Relaxed structures: HfAuGa

In HfAuGa, every Au atom was replaced by Li or Hg. Each began in the structure of HfAuGa, and the atoms and the lattice relaxed within its symmetry.

HfHgGa (P-6m2), held on the lattice of HfAuGa, relaxed in PBE (GPAW):
{"group": "P-6m2", "cell": {"a": 4.481, "c": 6.31}, "sites": [["Ga", "2i", "2/3", "1/3", 0.2502], ["Hf", "1a", 0, 0, 0], ["Hf", "1b", 0, 0, 0.5], ["Hg", "2h", "1/3", "2/3", 0.2498]]}
